SnPbBiSbO4Cl2 (Amm2)

This crystal was built from PbSbO2Cl (Cmcm) by replacing 50% of the Pb by Sn in an ordered pattern, then making a 1 + 1 superlattice of Sb and Bi (100) planes (on the ordered crystal's own axes).

Method
The geometry is from r2SCAN (VASP, 520 eV cutoff) under symmetry constraints. Single-point runs followed with the hybrid PBE0@PBE (GPAW). Values from PBEsol (VASP) follow a separate relaxation.

Computing times, on virtual CPUs of a shared Intel Xeon server
Method | k-points | One run
r2SCAN (VASP) | 5×5×5 | not given
r2SCAN (GPAW) | 5×5×5 | 29 min on 8 CPUs
PBEsol (VASP) | 5×5×5 | not given
LAK (VASP) | 5×5×5 | not given
PBE0@PBE (GPAW) | 3×3×3 | 4.2 min on 4 CPUs
One run is the wall time to compute the 10-atom cell from scratch, at fixed geometry with those k-points, plus any analysis of its bands, orbitals and charges, which differs between methods.

Spin-orbit coupling is left out of the properties listed below, though the crystal holds Bi, Pb and Sb.

Structure
The crystal is orthorhombic (Amm2). Its primitive cell in POSCAR format:
SnPbBiSbO4Cl2
1.0
0 0 5.4906
5.545 0 0
-2.7725 6.2985 0
O Cl Bi Sb Sn Pb
4 2 1 1 1 1
Direct
0.4985 0.7647 0.0017
0.0015 0.237 0.0017
0.4985 0.237 0.0017
0.0015 0.7647 0.0017
0.25 0.7694 0.5388
0.75 0.277 0.554
0.75 0.9029 0.8059
0.25 0.0754 0.1508
0.75 0.5918 0.1835
0.25 0.3801 0.7601

Properties
Property | r2SCAN | PBE0@PBE | PBEsol
Band gap (eV) | 2.43 | 3.63 | 1.76
Formation energy (eV/atom) | −1.433 | n/a | −1.357
Volume per atom (Å³) | 19.18 | n/a | 18.42
Harmonic-mean electron mass (m_e) | 0.442 | n/a | 0.381
Harmonic-mean hole mass (m_e) | 2.63 | n/a | 1.90

In r2SCAN the gap is indirect; the valence edge is mainly O p and Sn s. In GPAW, r2SCAN gives a harmonic-mean hole mass of 2.16 m_e.

Stability
At 0 K, the machine-learned potential MACE-MPA-0 finds no imaginary vibration in a supercell of 80 atoms.